Computed properties of Li4Ba4BiSb3 (I4mm)

This crystal was derived from LiBaBi (P4/nmm) by replacing 75% of the Bi by Sb in an ordered pattern.

How was it computed?
The geometry is from HSE06 (VASP, 520 eV cutoff) under symmetry constraints. Values from r2SCAN (VASP), the machine-learned potential SevenNet-0 and PBEsol (VASP) follow a separate relaxation.

Computing times, on virtual CPUs of a shared Intel Xeon server
Method | k-points | One run
HSE06 (VASP) | 2×2×2 | 5.9 min on 4 CPUs
PBEsol (VASP) | 4×4×4 | 3.8 min on 2 CPUs
r2SCAN (VASP) | 4×4×4 | 3.9 min on 4 CPUs
TPSSh (VASP) | 2×2×2 | 2.5 min on 8 CPUs
SevenNet-0 | n/a | under 1 s on 1 CPU
One run is the wall time to compute the 12-atom cell from scratch, at fixed geometry with those k-points, plus any analysis of its bands, orbitals and charges, which differs between methods. Semilocal runs correct the energies, forces and stresses of HSE06 (VASP) for a coarse k-mesh, and a single run's time leaves them out.

Spin-orbit coupling is left out of the properties listed below, though the crystal holds Bi and Sb. The HSE06 k-mesh is coarse, which can put its gap about 0.05 eV off.

Where are the atoms?
The crystal is tetragonal, I4mm (No. 107), with a = 7.021 Å, c = 15.236 Å. Its sites are Li 8c (0.253, 0.253, 0.2493); Ba 4b (0, 1/2, 0.4066), 2a (0, 0, 0.5949), 2a (0, 0, 0.0937); Sb 4b (0, 1/2, 0.1458), 2a (0, 0, 0.8542); Bi 2a (0, 0, 0.3554).

What does the calculation predict?
Property | Method and value
Band gap (eV) | HSE06 gives 0.73, r2SCAN gives 0.56, PBEsol gives 0.12
Formation energy (eV/atom) | HSE06 gives −1.078, r2SCAN gives −1.124, SevenNet-0 gives −0.966, PBEsol gives −0.954
Volume per atom (Å³) | HSE06 gives 31.29, r2SCAN gives 31.59, SevenNet-0 gives 31.45, PBEsol gives 30.27
Bulk modulus (GPa) | SevenNet-0 gives 33
Harmonic-mean hole mass (m_e) | r2SCAN gives 0.22

In HSE06 the gap is nearly direct in this ordered cell; the valence edge is mainly Sb p and Bi p; the conduction edge is mainly Ba d.

What is known of its stability?
At 0 K, SevenNet-0 finds no imaginary vibration in a supercell of 48 atoms.